Relaxed structures: La2GaAlO6

In La2GaAlO6, every Al atom was replaced by B, Sc or In. Each began in the structure of La2GaAlO6, and the atoms and the lattice relaxed within its symmetry.

La2GaInO6 (R-3), relaxed in LDA (Quantum ESPRESSO):
{"group": "R-3", "cell": {"a": 5.67, "c": 13.384}, "sites": [["Ga", "3b", 0, 0, 0.5], ["In", "3a", 0, 0, 0], ["La", "6c", 0, 0, 0.2542], ["O", "18f", 0.018, 0.4236, 0.2493]]}

La2GaScO6 (R-3), held on the lattice of La2GaAlO6, relaxed in LDA (Quantum ESPRESSO):
{"group": "R-3", "cell": {"a": 5.393, "c": 13.056}, "sites": [["Ga", "3b", 0, 0, 0.5], ["La", "6c", 0, 0, 0.2509], ["O", "18f", 0.0086, 0.4352, 0.2488], ["Sc", "3a", 0, 0, 0]]}
